Crystal record: CoPdNiSi6 (P3m1)

The starting structure is that of NiSi2 (Fm-3m), with 1/3 of the Ni replaced by Pd and 1/3 of the Ni replaced by Co in one ordered arrangement.

How was it computed?
r2SCAN: meta-GGA DFT (VASP), gave the structure
PBEsol: plane-wave DFT (VASP), relaxed for itself
MACE-MPA-0: machine-learned potential, relaxed for itself

Computing times, on virtual CPUs of a shared AMD EPYC server
Method | k-points | One run
r2SCAN (VASP) | 9×9×3 | not given
r2SCAN (GPAW) | 9×9×3 | 2.8 min on 8 CPUs
PBEsol (VASP) | 9×9×3 | not given
revTPSS (VASP) | 9×9×3 | not given
MACE-MPA-0 | n/a | under 1 s on 1 CPU
One run is the wall time to compute the 9-atom cell from scratch, at fixed geometry with those k-points, plus any analysis of its bands, orbitals and charges, which differs between methods.

The properties listed below are for a state with no moment on Co or Ni. The density of states is a broadened average over interpolated bands, and can be 20% or more from the value at the Fermi level itself.

Where are the atoms?
The crystal is trigonal (P3m1). Its primitive cell in fractional coordinates:
a, b, c = 3.826, 3.826, 9.701 Å; α, β, γ = 90°, 90°, 120°
Si 0.6667 0.3333 0.9274
Si 0 0 0.7693
Si 0.3333 0.6667 0.5583
Si 0.6667 0.3333 0.4015
Si 0 0 0.2503
Si 0.3333 0.6667 0.0932
Co 0.3333 0.6667 0.3265
Ni 0 0 0.0062
Pd 0.6667 0.3333 0.6672

What is known of its stability?
At 0 K, MACE-MPA-0 finds no imaginary vibration in a supercell of 36 atoms.

What does the calculation predict?
Property | Method and value
Formation energy (eV/atom) | r2SCAN gives −0.316, PBEsol gives −0.449, MACE-MPA-0 gives −0.343
Volume per atom (Å³) | r2SCAN gives 13.66, PBEsol gives 13.66, MACE-MPA-0 gives 14.19
Bulk modulus (GPa) | MACE-MPA-0 gives 168
Density of states at E_F (states/eV per atom) | r2SCAN gives 0.17, PBEsol gives 0.21

It has no band gap in r2SCAN.